Mn2GaC (P63/mmc)

Mn2GaC was derived from Mo2GaC (P63/mmc) by replacing Mo by Mn.

Method
The geometry is from r2SCAN (our DFT code, 500 eV cutoff) under symmetry constraints. Values from the hybrid HSE06 (our DFT code), PBEsol (our DFT code) and the machine-learned potential PET-OMat-S follow a separate relaxation.

Computing times, on virtual CPUs of a shared AMD EPYC server
Method | k-points | One run
r2SCAN (our DFT code) | 14×14×3 | 74 s on 1 CPU
PBEsol (our DFT code) | 14×14×3 | 50 s on 1 CPU
r2SCAN+SOC (VASP) | 14×14×3 | not given
rSCAN (GPAW) | 14×14×3 | not given
MS1 (VASP) | 14×14×3 | not given
HSE06 (our DFT code) | 11×11×3 | 35 s on 8 CPUs
PET-OMat-S | n/a | under 1 s on 1 CPU
PBEsol+DMFT (w2dynamics) | 18×18×4 | not given
One run is the wall time to compute the 8-atom cell from scratch, at fixed geometry with those k-points, plus any analysis of its bands, orbitals and charges, which differs between methods. DMFT's k-points and times are for primitive cells, which can have fewer atoms, and one run covers its bands and all the iterations of its loop.

r2SCAN tends to overstate a metal's moments. The formation energy's elemental references include diamond-cubic C and antiferromagnetic fcc Mn. HSE06 tends to make a metal's bands too wide and its moments too large, so a GGA is often nearer to measurement. The density of states is a broadened average over interpolated bands, and can be 20% or more from the value at the Fermi level itself. Bulk Mn2GaC was computed with parallel spins. At its relaxed geometry under PBEsol, the lower of two antiparallel starts ends within 15 meV per magnetic atom, so the true order is left open. That test may not hold for r2SCAN, which finds much larger moments.

Structure
The crystal is hexagonal (P63/mmc). Its primitive cell in POSCAR format:
Mn2GaC
1.0
2.8846 0 0
-1.4423 2.4981 0
0 0 12.5642
C Ga Mn
2 2 4
Direct
0 0 0
0 0 0.5
0.3333 0.6667 0.25
0.6667 0.3333 0.75
0.3333 0.6667 0.5859
0.6667 0.3333 0.4141
0.6667 0.3333 0.0859
0.3333 0.6667 0.9141

Stability
At 0 K, r2SCAN finds no imaginary vibration at the zone centre.

Properties
Property | r2SCAN | HSE06 | PBEsol | PET-OMat-S
Formation energy (eV/atom) | −0.206 | 0.136 | −0.220 | −0.198
Spin moment per atom (μB) | 1.22 | 1.48 | 0.81 | n/a
Volume per atom (Å³) | 11.32 | 12.03 | 10.62 | 11.15
Bulk modulus (GPa) | n/a | 86 | 183 | 156
Density of states at E_F (states/eV per atom) | 0.37 | 0.27 | 0.62 | n/a
Shear modulus (GPa) | n/a | 91 | 102 | 90

It has no band gap in r2SCAN, and the states at the Fermi level are mainly Mn d. It has none in HSE06 either. Dynamical mean-field theory (PBEsol+DMFT in w2dynamics; U = 6 eV and J = 0.76 eV on Mn d) describes the paramagnet at 600 K. Such results depend on U and J. The paramagnet is a metal whose quasiparticles are damped, so its mass enhancement is rough. It has a mass enhancement of 4.1 and unscreened d moments of up to 1.6 μB.